Relaxed structures: Ba3C

In Ba3C, every C atom was replaced by B, Si or Ge. Each began in the structure of Ba3C, and the atoms and the lattice relaxed within its symmetry.

Ba3C (P63/mcm), relaxed in PBE+D3(BJ) (GPAW):
{"group": "P6_3/mcm", "cell": {"a": 7.533, "c": 7.261}, "sites": [["Ba", "6g", 0, 0.2808, 0.25], ["C", "2b", 0, 0, 0]]}

Ba3B (P63/mcm), unstable to distortion according to a learned potential, relaxed in PBE+D3(BJ) (GPAW):
{"group": "P6_3/mcm", "cell": {"a": 7.725, "c": 7.194}, "sites": [["B", "2b", 0, 0, 0], ["Ba", "6g", 0, 0.303, 0.25]]}

Ba3Ge (P63/mcm), unstable to distortion according to a learned potential, relaxed in PBE+D3(BJ) (GPAW):
{"group": "P6_3/mcm", "cell": {"a": 8.069, "c": 7.558}, "sites": [["Ba", "6g", 0, 0.327, 0.25], ["Ge", "2b", 0, 0, 0]]}

Ba3B (P63/mcm), held on the lattice of Ba3C, relaxed in PBE+D3(BJ) (GPAW):
{"group": "P6_3/mcm", "cell": {"a": 7.533, "c": 7.261}, "sites": [["B", "2b", 0, 0, 0], ["Ba", "6g", 0, 0.3075, 0.25]]}
